Relaxed structures: Si

One point defect at a time was put into pure Si: Si vacancy (site 3 of 7); Si vacancy (site 5 of 7); H interstitial. The perfect cell has 72 atoms. Its lattice was held, and the atoms relaxed.

Si (P2221), relaxed in HSE06:
{"group": "P222_1", "cell": {"a": 5.415, "b": 12.941, "c": 5.31}, "sites": [["Si", "2a", 0.2358, 0, 0], ["Si", "2c", 0, 0.1134, 0.75], ["Si", "2c", 0, 0.3119, 0.25], ["Si", "2d", 0.5, 0.0984, 0.25], ["Si", "2d", 0.5, 0.3256, 0.75], ["Si", "4e", 0.1549, 0.4151, 0.9186], ["Si", "4e", 0.2693, 0.2119, 0.4929]]}

Si (P2221), relaxed in PBEsol:
{"group": "P222_1", "cell": {"a": 5.413, "b": 12.919, "c": 5.297}, "sites": [["Si", "2a", 0.2333, 0, 0], ["Si", "2c", 0, 0.1145, 0.75], ["Si", "2c", 0, 0.3116, 0.25], ["Si", "2d", 0.5, 0.0974, 0.25], ["Si", "2d", 0.5, 0.3264, 0.75], ["Si", "4e", 0.1541, 0.4151, 0.9182], ["Si", "4e", 0.2711, 0.2121, 0.4929]]}

Si (P2221), relaxed in r2SCAN+rVV10:
{"group": "P222_1", "cell": {"a": 5.41, "b": 12.949, "c": 5.301}, "sites": [["Si", "2a", 0.2357, 0, 0], ["Si", "2c", 0, 0.1133, 0.75], ["Si", "2c", 0, 0.312, 0.25], ["Si", "2d", 0.5, 0.0983, 0.25], ["Si", "2d", 0.5, 0.3256, 0.75], ["Si", "4e", 0.1556, 0.4153, 0.9187], ["Si", "4e", 0.2693, 0.2119, 0.4928]]}

A neutral Si vacancy (site 3 of 7) in Si (P2221), 72-atom cell, relaxed in HSE06:
{"group": "P2", "cell": {"a": 10.831, "b": 12.941, "c": 11.921, "beta": 117.02}, "sites": [["Si", "1a", 0, 0.6889, 0], ["Si", "1b", 0, 0.3243, 0.5], ["Si", "1b", 0, 0.9025, 0.5], ["Si", "1c", 0.5, 0.1138, 0], ["Si", "1c", 0.5, 0.688, 0], ["Si", "1d", 0.5, 0.3206, 0.5], ["Si", "1d", 0.5, 0.9041, 0.5], ["Si", "2e", 0.0645, 0.2181, 0.8806], ["Si", "2e", 0.074, 0.0001, 0.3767], ["Si", "2e", 0.0761, 0.7834, 0.8753], ["Si", "2e", 0.0893, 0.5848, 0.3359], ["Si", "2e", 0.1178, 0.0996, 0.7578], ["Si", "2e", 0.1203, 0.4175, 0.0847], ["Si", "2e", 0.1208, 0.8852, 0.2467], ["Si", "2e", 0.1265, 0.315, 0.2504], ["Si", "2e", 0.1269, 0.6717, 0.7469], ["Si", "2e", 0.1313, 0.4152, 0.4179], ["Si", "2e", 0.1335, 0.9941, 0.0921], ["Si", "2e", 0.1597, 0.5866, 0.1667], ["Si", "2e", 0.1779, 0.7895, 0.6212], ["Si", "2e", 0.1786, 0.2116, 0.6347], ["Si", "2e", 0.2459, 0.8997, 0.9975], ["Si", "2e", 0.2495, 0.3291, 0.9993], ["Si", "2e", 0.2503, 0.689, 0.4992], ["Si", "2e", 0.2572, 0.112, 0.5089], ["Si", "2e", 0.316, 0.2095, 0.3697], ["Si", "2e", 0.317, 0.0007, 0.8752], ["Si", "2e", 0.3236, 0.7903, 0.3782], ["Si", "2e", 0.3422, 0.0961, 0.2291], ["Si", "2e", 0.3423, 0.5843, 0.8323], ["Si", "2e", 0.3706, 0.4131, 0.584], ["Si", "2e", 0.3748, 0.6755, 0.2511], ["Si", "2e", 0.3771, 0.8885, 0.7514], ["Si", "2e", 0.378, 0.3098, 0.7506], ["Si", "2e", 0.3822, 0.4149, 0.9144], ["Si", "2e", 0.4119, 0.5845, 0.6634], ["Si", "2e", 0.4237, 0.2113, 0.1264], ["Si", "2e", 0.425, 0.7884, 0.1211], ["Si", "2e", 0.4488, 0.0025, 0.6377]]}

A neutral Si vacancy (site 3 of 7) in Si (P2221), 72-atom cell, relaxed in PBEsol:
{"group": "P2", "cell": {"a": 10.827, "b": 12.919, "c": 11.898, "beta": 117.06}, "sites": [["Si", "1a", 0, 0.6894, 0], ["Si", "1b", 0, 0.3245, 0.5], ["Si", "1b", 0, 0.9035, 0.5], ["Si", "1c", 0.5, 0.115, 0], ["Si", "1c", 0.5, 0.6882, 0], ["Si", "1d", 0.5, 0.3211, 0.5], ["Si", "1d", 0.5, 0.9053, 0.5], ["Si", "2e", 0.0637, 0.2152, 0.884], ["Si", "2e", 0.0755, 0.0002, 0.3768], ["Si", "2e", 0.0769, 0.7839, 0.8755], ["Si", "2e", 0.0892, 0.5847, 0.3355], ["Si", "2e", 0.1171, 0.099, 0.7587], ["Si", "2e", 0.12, 0.4175, 0.0843], ["Si", "2e", 0.1212, 0.8852, 0.2459], ["Si", "2e", 0.1254, 0.3139, 0.2496], ["Si", "2e", 0.127, 0.6713, 0.747], ["Si", "2e", 0.1308, 0.9965, 0.0906], ["Si", "2e", 0.1311, 0.4149, 0.4175], ["Si", "2e", 0.1594, 0.5865, 0.1668], ["Si", "2e", 0.1771, 0.7895, 0.6212], ["Si", "2e", 0.1777, 0.2115, 0.6354], ["Si", "2e", 0.2461, 0.9013, 0.9985], ["Si", "2e", 0.2486, 0.3289, 0.9984], ["Si", "2e", 0.2499, 0.6894, 0.4988], ["Si", "2e", 0.2576, 0.1129, 0.5097], ["Si", "2e", 0.3166, 0.2095, 0.3698], ["Si", "2e", 0.3179, 0.0008, 0.8751], ["Si", "2e", 0.3242, 0.7906, 0.378], ["Si", "2e", 0.3412, 0.0953, 0.2285], ["Si", "2e", 0.3426, 0.5841, 0.8321], ["Si", "2e", 0.3698, 0.4131, 0.5833], ["Si", "2e", 0.3749, 0.6748, 0.2513], ["Si", "2e", 0.3772, 0.8877, 0.7514], ["Si", "2e", 0.3779, 0.3095, 0.7503], ["Si", "2e", 0.3824, 0.4146, 0.9145], ["Si", "2e", 0.4114, 0.5844, 0.6632], ["Si", "2e", 0.423, 0.2115, 0.1267], ["Si", "2e", 0.4242, 0.7881, 0.1212], ["Si", "2e", 0.4486, 0.0029, 0.6384]]}

A neutral Si vacancy (site 3 of 7) in Si (P2221), 72-atom cell, relaxed in r2SCAN:
{"group": "P2", "cell": {"a": 10.838, "b": 12.967, "c": 11.928, "beta": 117.02}, "sites": [["Si", "1a", 0, 0.3118, 0], ["Si", "1b", 0, 0.0963, 0.5], ["Si", "1b", 0, 0.6794, 0.5], ["Si", "1c", 0.5, 0.3121, 0], ["Si", "1c", 0.5, 0.8867, 0], ["Si", "1d", 0.5, 0.098, 0.5], ["Si", "1d", 0.5, 0.6757, 0.5], ["Si", "2e", 0.0064, 0.4141, 0.1665], ["Si", "2e", 0.0359, 0.583, 0.9153], ["Si", "2e", 0.0421, 0.0053, 0.9073], ["Si", "2e", 0.0534, 0.7906, 0.3695], ["Si", "2e", 0.0549, 0.2095, 0.3781], ["Si", "2e", 0.1139, 0.9037, 0.7704], ["Si", "2e", 0.1236, 0.3243, 0.7491], ["Si", "2e", 0.1245, 0.6851, 0.2507], ["Si", "2e", 0.1257, 0.1142, 0.2465], ["Si", "2e", 0.1888, 0.9977, 0.637], ["Si", "2e", 0.19, 0.7812, 0.1236], ["Si", "2e", 0.2003, 0.2166, 0.1246], ["Si", "2e", 0.2131, 0.5865, 0.5845], ["Si", "2e", 0.2468, 0.4154, 0.336], ["Si", "2e", 0.2484, 0.1004, 0.0026], ["Si", "2e", 0.2488, 0.3112, 0.4991], ["Si", "2e", 0.2509, 0.8883, 0.5079], ["Si", "2e", 0.2509, 0.6711, 0.0014], ["Si", "2e", 0.251, 0.4155, 0.6634], ["Si", "2e", 0.2869, 0.5845, 0.4183], ["Si", "2e", 0.2978, 0.7889, 0.8739], ["Si", "2e", 0.3032, 0.0001, 0.3767], ["Si", "2e", 0.304, 0.2116, 0.879], ["Si", "2e", 0.363, 0.9006, 0.2441], ["Si", "2e", 0.3726, 0.6898, 0.7509], ["Si", "2e", 0.374, 0.1114, 0.7512], ["Si", "2e", 0.3798, 0.3281, 0.2531], ["Si", "2e", 0.442, 0.9996, 0.125], ["Si", "2e", 0.4431, 0.2106, 0.6212], ["Si", "2e", 0.4541, 0.7883, 0.6336], ["Si", "2e", 0.4676, 0.5845, 0.0856], ["Si", "2e", 0.4904, 0.4157, 0.8323]]}

A neutral Si vacancy (site 3 of 7) in Si (P2221), 72-atom cell, relaxed in r2SCAN+rVV10:
{"group": "P2", "cell": {"a": 10.821, "b": 12.949, "c": 11.903, "beta": 117.03}, "sites": [["Si", "1a", 0, 0.6885, 0], ["Si", "1b", 0, 0.3244, 0.5], ["Si", "1b", 0, 0.9023, 0.5], ["Si", "1c", 0.5, 0.1136, 0], ["Si", "1c", 0.5, 0.6879, 0], ["Si", "1d", 0.5, 0.3207, 0.5], ["Si", "1d", 0.5, 0.9041, 0.5], ["Si", "2e", 0.0656, 0.2178, 0.8784], ["Si", "2e", 0.074, 0, 0.3768], ["Si", "2e", 0.0761, 0.7835, 0.8754], ["Si", "2e", 0.089, 0.5845, 0.336], ["Si", "2e", 0.1184, 0.0994, 0.7566], ["Si", "2e", 0.1208, 0.4174, 0.0847], ["Si", "2e", 0.1209, 0.8856, 0.2465], ["Si", "2e", 0.126, 0.3148, 0.2504], ["Si", "2e", 0.1268, 0.6717, 0.7469], ["Si", "2e", 0.1312, 0.4155, 0.4181], ["Si", "2e", 0.1339, 0.995, 0.0922], ["Si", "2e", 0.1601, 0.586, 0.1666], ["Si", "2e", 0.1779, 0.7894, 0.6212], ["Si", "2e", 0.1791, 0.2117, 0.6341], ["Si", "2e", 0.2459, 0.8999, 0.9976], ["Si", "2e", 0.2493, 0.329, 0.9987], ["Si", "2e", 0.2503, 0.6889, 0.4991], ["Si", "2e", 0.2572, 0.1119, 0.5085], ["Si", "2e", 0.3161, 0.2094, 0.3695], ["Si", "2e", 0.3172, 0.0005, 0.875], ["Si", "2e", 0.3235, 0.7905, 0.3781], ["Si", "2e", 0.342, 0.5841, 0.8323], ["Si", "2e", 0.3427, 0.0962, 0.2292], ["Si", "2e", 0.3713, 0.4135, 0.5843], ["Si", "2e", 0.3746, 0.6755, 0.251], ["Si", "2e", 0.3772, 0.8884, 0.7513], ["Si", "2e", 0.3782, 0.3101, 0.7508], ["Si", "2e", 0.3819, 0.4154, 0.9144], ["Si", "2e", 0.4124, 0.5844, 0.6633], ["Si", "2e", 0.4237, 0.2112, 0.1263], ["Si", "2e", 0.4248, 0.7884, 0.121], ["Si", "2e", 0.4485, 0.0025, 0.6375]]}

A neutral Si vacancy (site 5 of 7) in Si (P2221), 72-atom cell, relaxed in HSE06:
{"group": "P2", "cell": {"a": 10.831, "b": 12.941, "c": 11.921, "beta": 117.02}, "sites": [["Si", "1a", 0, 0.3209, 0], ["Si", "1a", 0, 0.8991, 0], ["Si", "1b", 0, 0.1115, 0.5], ["Si", "1b", 0, 0.6891, 0.5], ["Si", "1c", 0.5, 0.9012, 0], ["Si", "1d", 0.5, 0.1152, 0.5], ["Si", "1d", 0.5, 0.685, 0.5], ["Si", "2e", 0.068, 0.9978, 0.8738], ["Si", "2e", 0.0727, 0.2103, 0.3756], ["Si", "2e", 0.0774, 0.7917, 0.3834], ["Si", "2e", 0.0833, 0.5883, 0.8322], ["Si", "2e", 0.1128, 0.4168, 0.9065], ["Si", "2e", 0.1177, 0.3138, 0.7474], ["Si", "2e", 0.119, 0.4163, 0.5843], ["Si", "2e", 0.125, 0.096, 0.2539], ["Si", "2e", 0.1254, 0.8858, 0.7503], ["Si", "2e", 0.1317, 0.6776, 0.2544], ["Si", "2e", 0.1591, 0.5858, 0.6667], ["Si", "2e", 0.1778, 0.208, 0.1311], ["Si", "2e", 0.1808, 0.7884, 0.1225], ["Si", "2e", 0.1864, 0.0067, 0.6359], ["Si", "2e", 0.2457, 0.112, 0.0014], ["Si", "2e", 0.2512, 0.6849, 0.0002], ["Si", "2e", 0.2512, 0.3258, 0.5017], ["Si", "2e", 0.2548, 0.905, 0.5091], ["Si", "2e", 0.3197, 0.2331, 0.8959], ["Si", "2e", 0.3217, 0.9994, 0.3785], ["Si", "2e", 0.3242, 0.7864, 0.8791], ["Si", "2e", 0.3426, 0.5813, 0.3299], ["Si", "2e", 0.3518, 0.3954, 0.0587], ["Si", "2e", 0.3717, 0.3105, 0.2442], ["Si", "2e", 0.3777, 0.6705, 0.7541], ["Si", "2e", 0.3782, 0.8886, 0.2512], ["Si", "2e", 0.3783, 0.1135, 0.7681], ["Si", "2e", 0.3805, 0.4126, 0.4135], ["Si", "2e", 0.4114, 0.5722, 0.1543], ["Si", "2e", 0.4267, 0.785, 0.6234], ["Si", "2e", 0.4309, 0.2133, 0.6331], ["Si", "2e", 0.4327, 0.003, 0.1245]]}

A neutral Si vacancy (site 5 of 7) in Si (P2221), 72-atom cell, relaxed in PBEsol:
{"group": "P2", "cell": {"a": 10.827, "b": 12.919, "c": 11.898, "beta": 117.06}, "sites": [["Si", "1a", 0, 0.3217, 0], ["Si", "1a", 0, 0.8999, 0], ["Si", "1b", 0, 0.1119, 0.5], ["Si", "1b", 0, 0.6892, 0.5], ["Si", "1c", 0.5, 0.9021, 0], ["Si", "1d", 0.5, 0.1163, 0.5], ["Si", "1d", 0.5, 0.6852, 0.5], ["Si", "2e", 0.0692, 0.9979, 0.8738], ["Si", "2e", 0.0728, 0.2104, 0.3753], ["Si", "2e", 0.0785, 0.7918, 0.3839], ["Si", "2e", 0.0835, 0.5883, 0.8319], ["Si", "2e", 0.1144, 0.4169, 0.9071], ["Si", "2e", 0.1187, 0.4163, 0.5841], ["Si", "2e", 0.1198, 0.3129, 0.7481], ["Si", "2e", 0.1251, 0.0953, 0.2538], ["Si", "2e", 0.1254, 0.8846, 0.7503], ["Si", "2e", 0.1322, 0.6769, 0.2551], ["Si", "2e", 0.1591, 0.5858, 0.667], ["Si", "2e", 0.1776, 0.2083, 0.1311], ["Si", "2e", 0.1803, 0.7881, 0.1227], ["Si", "2e", 0.1858, 0.0069, 0.6367], ["Si", "2e", 0.2463, 0.1131, 0.001], ["Si", "2e", 0.2508, 0.3265, 0.5011], ["Si", "2e", 0.2516, 0.6848, 0.0006], ["Si", "2e", 0.2552, 0.9062, 0.5098], ["Si", "2e", 0.3228, 0.9994, 0.3787], ["Si", "2e", 0.3246, 0.2343, 0.8982], ["Si", "2e", 0.3251, 0.7861, 0.8793], ["Si", "2e", 0.3433, 0.5812, 0.3295], ["Si", "2e", 0.3543, 0.3955, 0.0582], ["Si", "2e", 0.3725, 0.3108, 0.2438], ["Si", "2e", 0.3781, 0.6697, 0.7543], ["Si", "2e", 0.3782, 0.8876, 0.2514], ["Si", "2e", 0.3784, 0.1133, 0.7689], ["Si", "2e", 0.3812, 0.4126, 0.4136], ["Si", "2e", 0.4116, 0.5714, 0.1547], ["Si", "2e", 0.4258, 0.7847, 0.6232], ["Si", "2e", 0.4298, 0.2133, 0.6327], ["Si", "2e", 0.432, 0.003, 0.125]]}

A neutral Si vacancy (site 5 of 7) in Si (P2221), 72-atom cell, relaxed in r2SCAN:
{"group": "P2", "cell": {"a": 10.838, "b": 12.967, "c": 11.928, "beta": 117.02}, "sites": [["Si", "1a", 0, 0.0991, 0], ["Si", "1b", 0, 0.3111, 0.5], ["Si", "1b", 0, 0.8888, 0.5], ["Si", "1c", 0.5, 0.1012, 0], ["Si", "1c", 0.5, 0.6791, 0], ["Si", "1d", 0.5, 0.3149, 0.5], ["Si", "1d", 0.5, 0.8852, 0.5], ["Si", "2e", 0.0071, 0.4144, 0.6666], ["Si", "2e", 0.035, 0.5836, 0.4157], ["Si", "2e", 0.0513, 0.9939, 0.365], ["Si", "2e", 0.0552, 0.2133, 0.8791], ["Si", "2e", 0.0751, 0.7686, 0.8942], ["Si", "2e", 0.111, 0.8873, 0.2331], ["Si", "2e", 0.1237, 0.329, 0.2461], ["Si", "2e", 0.1249, 0.1137, 0.7503], ["Si", "2e", 0.1296, 0.6861, 0.7475], ["Si", "2e", 0.1915, 0.9973, 0.1245], ["Si", "2e", 0.1938, 0.2085, 0.6169], ["Si", "2e", 0.1969, 0.7897, 0.6245], ["Si", "2e", 0.2065, 0.603, 0.0595], ["Si", "2e", 0.2433, 0.4271, 0.1549], ["Si", "2e", 0.2461, 0.0955, 0.4916], ["Si", "2e", 0.2491, 0.3151, 0.0001], ["Si", "2e", 0.2492, 0.4121, 0.8324], ["Si", "2e", 0.2495, 0.6744, 0.4983], ["Si", "2e", 0.2554, 0.8884, 0.0014], ["Si", "2e", 0.2937, 0.5831, 0.9069], ["Si", "2e", 0.2982, 0.7868, 0.367], ["Si", "2e", 0.3037, 0.2147, 0.3767], ["Si", "2e", 0.3063, 0.0021, 0.8739], ["Si", "2e", 0.3715, 0.9035, 0.7464], ["Si", "2e", 0.3722, 0.6889, 0.2441], ["Si", "2e", 0.3731, 0.1112, 0.251], ["Si", "2e", 0.377, 0.3225, 0.7457], ["Si", "2e", 0.4416, 0.2117, 0.1225], ["Si", "2e", 0.443, 0.0005, 0.6217], ["Si", "2e", 0.4526, 0.7918, 0.1309], ["Si", "2e", 0.4667, 0.5871, 0.5865], ["Si", "2e", 0.4884, 0.4186, 0.3305]]}

A neutral Si vacancy (site 5 of 7) in Si (P2221), 72-atom cell, relaxed in r2SCAN+rVV10:
{"group": "P2", "cell": {"a": 10.821, "b": 12.949, "c": 11.903, "beta": 117.03}, "sites": [["Si", "1a", 0, 0.321, 0], ["Si", "1a", 0, 0.8991, 0], ["Si", "1b", 0, 0.1113, 0.5], ["Si", "1b", 0, 0.6889, 0.5], ["Si", "1c", 0.5, 0.9012, 0], ["Si", "1d", 0.5, 0.1151, 0.5], ["Si", "1d", 0.5, 0.685, 0.5], ["Si", "2e", 0.068, 0.9979, 0.8739], ["Si", "2e", 0.0725, 0.2102, 0.3755], ["Si", "2e", 0.0774, 0.7917, 0.3834], ["Si", "2e", 0.083, 0.5879, 0.8324], ["Si", "2e", 0.1132, 0.4169, 0.9069], ["Si", "2e", 0.1183, 0.3138, 0.7475], ["Si", "2e", 0.1194, 0.4165, 0.5842], ["Si", "2e", 0.1251, 0.0962, 0.2537], ["Si", "2e", 0.1253, 0.886, 0.7503], ["Si", "2e", 0.1316, 0.6774, 0.2545], ["Si", "2e", 0.1595, 0.5856, 0.6666], ["Si", "2e", 0.1782, 0.2082, 0.131], ["Si", "2e", 0.1807, 0.7883, 0.1225], ["Si", "2e", 0.1861, 0.0063, 0.6354], ["Si", "2e", 0.246, 0.112, 0.0012], ["Si", "2e", 0.2511, 0.6848, 0.0001], ["Si", "2e", 0.2511, 0.3259, 0.5015], ["Si", "2e", 0.2547, 0.9049, 0.5088], ["Si", "2e", 0.3204, 0.2322, 0.895], ["Si", "2e", 0.3216, 0.9995, 0.3784], ["Si", "2e", 0.3241, 0.7866, 0.8791], ["Si", "2e", 0.3423, 0.5812, 0.3302], ["Si", "2e", 0.3538, 0.3967, 0.0587], ["Si", "2e", 0.3721, 0.3111, 0.2438], ["Si", "2e", 0.3776, 0.6707, 0.754], ["Si", "2e", 0.378, 0.8885, 0.2511], ["Si", "2e", 0.3781, 0.1128, 0.7674], ["Si", "2e", 0.3802, 0.4129, 0.4133], ["Si", "2e", 0.412, 0.5724, 0.1546], ["Si", "2e", 0.4267, 0.7851, 0.6232], ["Si", "2e", 0.4309, 0.2132, 0.633], ["Si", "2e", 0.4327, 0.0028, 0.1246]]}

A neutral H interstitial in Si (P2221), 72-atom cell, spin-polarized, relaxed in HSE06:
73
Lattice="-10.8308 0 0 5.4154 0 10.6199 0 12.9411 0" pbc="T T T"
Si -6.874 2.742 0.03
Si -1.462 2.729 0.026
Si -6.886 10.165 0.033
Si -10.026 7.543 0.415
Si -4.5 7.557 0.379
Si -8.125 1.278 1.323
Si -2.72 1.269 1.319
Si -5.405 4.029 1.313
Si -0.011 4.028 1.318
Si -2.691 8.747 1.319
Si -5.42 11.473 1.337
Si -0.022 11.513 1.298
Si -8.226 8.511 1.579
Si -6.122 7.53 2.16
Si -0.852 7.566 2.216
Si -9.376 2.749 2.611
Si -3.959 2.738 2.611
Si -6.7 0.004 2.655
Si -1.291 0.012 2.652
Si -3.956 10.199 2.687
Si -9.429 10.257 2.672
H -8.581 7.7 2.873
Si -6.23 5.36 3.075
Si -0.847 5.367 3.077
Si -5.422 1.472 3.977
Si 0.001 1.467 3.977
Si -8.12 4.227 3.966
Si -2.705 4.198 3.981
Si -5.411 8.891 3.964
Si -0.015 8.918 3.968
Si -8.131 11.665 3.975
Si -2.714 11.67 3.977
Si -4.568 5.359 4.873
Si 0.835 5.378 4.864
Si -4.148 -0.001 5.303
Si -6.882 2.747 5.335
Si -6.883 10.183 5.256
Si -1.479 10.193 5.265
Si 1.268 12.933 5.304
Si -1.458 2.729 5.35
Si -4.583 7.559 5.735
Si 0.828 7.578 5.726
Si -2.714 1.258 6.643
Si 2.702 1.268 6.619
Si -5.418 4.03 6.625
Si 0.001 4.034 6.625
Si -2.721 8.725 6.634
Si 2.693 8.724 6.636
Si -5.422 11.464 6.625
Si -0.017 11.465 6.628
Si -6.268 7.559 7.524
Si -0.85 7.566 7.527
Si -3.961 2.743 7.917
Si 1.449 2.727 7.911
Si -3.966 10.192 8.001
Si 1.431 10.197 8
Si -6.704 12.934 7.95
Si -1.288 12.915 7.977
Si -6.264 5.357 8.383
Si -0.842 5.365 8.385
Si -5.42 1.465 9.271
Si -0.011 1.459 9.283
Si -2.712 4.21 9.285
Si 2.707 4.189 9.272
Si -5.421 8.895 9.281
Si -0.029 8.894 9.306
Si -2.713 11.629 9.326
Si 2.692 11.663 9.279
Si -4.592 5.353 10.173
Si 0.852 5.354 10.164
Si -4.139 0.016 10.604
Si 3.961 10.209 10.562
Si 1.267 12.935 10.611

A neutral H interstitial in Si (P2221), 72-atom cell, spin-polarized, relaxed in PBEsol:
73
Lattice="-10.8265 0 0 5.4133 0 10.595 0 12.9194 0" pbc="T T T"
Si -6.88 2.739 0.028
Si -1.472 2.726 0.028
Si -6.911 10.128 0.052
Si -10.023 7.538 0.416
Si -4.506 7.542 0.379
Si -8.122 1.263 1.318
Si -2.722 1.253 1.315
Si -5.404 4.019 1.308
Si -0.011 4.018 1.317
Si -2.689 8.719 1.318
Si -5.422 11.434 1.331
Si -0.024 11.488 1.288
Si -8.209 8.503 1.559
Si -6.118 7.512 2.162
Si -0.839 7.551 2.209
Si -6.682 0.002 2.647
Si -1.28 0.012 2.645
Si -9.362 2.745 2.606
Si -3.947 2.738 2.603
Si -9.42 10.244 2.659
Si -3.946 10.179 2.681
H -8.587 7.705 2.889
Si -6.222 5.348 3.072
Si -0.842 5.359 3.075
Si -5.418 1.482 3.965
Si -0.001 1.477 3.966
Si -8.119 4.231 3.957
Si -2.703 4.202 3.972
Si -5.412 8.879 3.957
Si -0.008 8.906 3.957
Si -8.126 11.656 3.964
Si -2.713 11.661 3.969
Si 0.832 5.372 4.848
Si -4.571 5.351 4.86
Si -6.893 10.161 5.246
Si -4.158 0 5.29
Si -6.888 2.744 5.32
Si -1.466 2.726 5.339
Si -1.486 10.169 5.251
Si 1.253 12.911 5.29
Si -4.587 7.546 5.726
Si 0.823 7.564 5.714
Si -2.71 1.24 6.629
Si 2.701 1.254 6.603
Si -5.415 4.019 6.61
Si 0.001 4.027 6.608
Si -2.718 8.697 6.619
Si 2.69 8.696 6.622
Si -5.42 11.431 6.606
Si -0.019 11.432 6.61
Si -6.26 7.548 7.506
Si -0.84 7.555 7.508
Si -3.949 2.738 7.897
Si 1.458 2.726 7.893
Si -6.688 12.911 7.929
Si -3.952 10.176 7.977
Si 1.436 10.176 7.979
Si -1.275 12.888 7.962
Si -6.253 5.351 8.365
Si -0.836 5.359 8.368
Si -5.42 1.476 9.248
Si -0.01 1.466 9.261
Si -2.711 4.214 9.263
Si 2.708 4.193 9.251
Si -5.414 8.888 9.257
Si -0.035 8.886 9.286
Si -2.707 11.614 9.308
Si 2.69 11.653 9.256
Si -4.594 5.349 10.15
Si 0.846 5.345 10.137
Si 3.95 10.187 10.537
Si -4.147 0.017 10.573
Si 1.251 12.909 10.587

A neutral H interstitial in Si (P2221), 72-atom cell, spin-polarized, relaxed in r2SCAN:
73
Lattice="-10.8378 0 0 5.4189 0 10.6259 0 12.9668 0" pbc="T T T"
Si -6.875 2.742 0.031
Si -1.46 2.73 0.028
Si -6.888 10.191 0.033
Si -10.029 7.564 0.417
Si -4.501 7.567 0.38
Si -8.132 1.282 1.323
Si -2.72 1.273 1.32
Si -5.409 4.038 1.313
Si -0.011 4.039 1.32
Si -2.694 8.766 1.318
Si -5.424 11.502 1.336
Si -0.022 11.544 1.298
Si -8.223 8.545 1.564
Si -6.129 7.542 2.163
Si -0.854 7.58 2.219
Si -9.385 2.749 2.613
Si -3.966 2.737 2.613
Si -6.711 0.001 2.654
Si -1.296 0.011 2.653
Si -3.964 10.222 2.688
Si -9.443 10.277 2.67
H -8.561 7.737 2.864
Si -6.237 5.37 3.077
Si -0.853 5.38 3.08
Si -5.426 1.464 3.979
Si 0 1.461 3.978
Si -8.127 4.231 3.968
Si -2.707 4.201 3.983
Si -5.416 8.905 3.966
Si -0.016 8.933 3.972
Si -8.139 11.682 3.974
Si -2.717 11.69 3.981
Si -4.567 5.372 4.878
Si 0.84 5.393 4.867
Si -6.883 2.748 5.337
Si -6.885 10.205 5.258
Si -1.475 10.216 5.272
Si -4.146 12.965 5.307
Si 1.273 12.959 5.307
Si -1.455 2.729 5.352
Si -4.583 7.574 5.739
Si 0.826 7.592 5.73
Si -2.715 1.264 6.645
Si 2.703 1.273 6.624
Si -5.421 4.039 6.63
Si -0.001 4.046 6.629
Si -2.723 8.746 6.642
Si 2.693 8.744 6.637
Si -5.427 11.491 6.629
Si -0.017 11.497 6.634
Si -6.276 7.576 7.528
Si -0.853 7.582 7.535
Si -3.968 2.741 7.923
Si 1.445 2.73 7.917
Si -3.972 10.216 8.006
Si 1.427 10.216 8.004
Si -1.296 12.942 7.981
Si -6.713 12.959 7.954
Si -6.271 5.372 8.386
Si -0.848 5.379 8.391
Si -5.424 1.458 9.28
Si -0.012 1.453 9.289
Si -2.714 4.213 9.292
Si 2.71 4.193 9.277
Si -5.423 8.911 9.285
Si -0.03 8.909 9.314
Si -2.713 11.649 9.331
Si 2.694 11.681 9.286
Si -4.592 5.37 10.181
Si 0.856 5.364 10.17
Si -4.135 0.013 10.611
Si 3.97 10.229 10.569
Si 1.273 12.961 10.618

A neutral H interstitial in Si (P2221), 72-atom cell, spin-polarized, relaxed in r2SCAN+rVV10:
73
Lattice="-10.8207 0 0 5.4103 0 10.6025 0 12.9493 0" pbc="T T T"
Si -6.869 2.74 0.03
Si -1.462 2.728 0.029
Si -6.882 10.169 0.033
Si -10.016 7.554 0.418
Si -4.494 7.559 0.376
Si -8.117 1.275 1.321
Si -2.718 1.267 1.318
Si -5.4 4.033 1.309
Si -0.012 4.034 1.318
Si -2.69 8.752 1.317
Si -5.417 11.48 1.336
Si -0.023 11.523 1.295
Si -8.209 8.525 1.566
Si -6.114 7.53 2.158
Si -0.853 7.572 2.213
Si -1.291 0.01 2.648
Si -9.365 2.748 2.606
Si -3.956 2.738 2.606
Si -6.694 0.002 2.651
Si -3.952 10.206 2.685
Si -9.424 10.261 2.667
H -8.552 7.717 2.869
Si -6.224 5.363 3.07
Si -0.851 5.377 3.073
Si -5.416 1.467 3.971
Si -0.001 1.466 3.97
Si -8.114 4.232 3.96
Si -2.702 4.202 3.974
Si -5.406 8.894 3.958
Si -0.019 8.922 3.964
Si -8.122 11.67 3.967
Si -2.712 11.679 3.973
Si -4.561 5.367 4.867
Si 0.836 5.385 4.856
Si -6.877 10.187 5.249
Si -6.875 2.748 5.326
Si -1.459 2.729 5.344
Si -1.479 10.2 5.258
Si -4.144 12.947 5.296
Si 1.267 12.94 5.294
Si -4.578 7.564 5.727
Si 0.824 7.583 5.718
Si -2.711 1.254 6.631
Si 2.7 1.267 6.608
Si -5.412 4.035 6.616
Si 0 4.041 6.614
Si -2.719 8.728 6.623
Si 2.688 8.726 6.624
Si -5.416 11.472 6.613
Si -0.019 11.476 6.617
Si -6.263 7.567 7.511
Si -0.852 7.57 7.514
Si -3.955 2.739 7.902
Si 1.447 2.729 7.897
Si -6.697 12.94 7.934
Si -3.962 10.198 7.986
Si 1.428 10.203 7.985
Si -1.29 12.922 7.965
Si -6.259 5.368 8.369
Si -0.846 5.373 8.371
Si -5.416 1.461 9.256
Si -0.009 1.455 9.268
Si -2.711 4.213 9.271
Si 2.706 4.192 9.256
Si -5.414 8.9 9.266
Si -0.029 8.897 9.289
Si -2.711 11.636 9.31
Si 2.689 11.67 9.263
Si 0.853 5.359 10.144
Si -4.585 5.365 10.16
Si 3.957 10.214 10.545
Si -4.134 0.015 10.586
Si 1.265 12.94 10.595
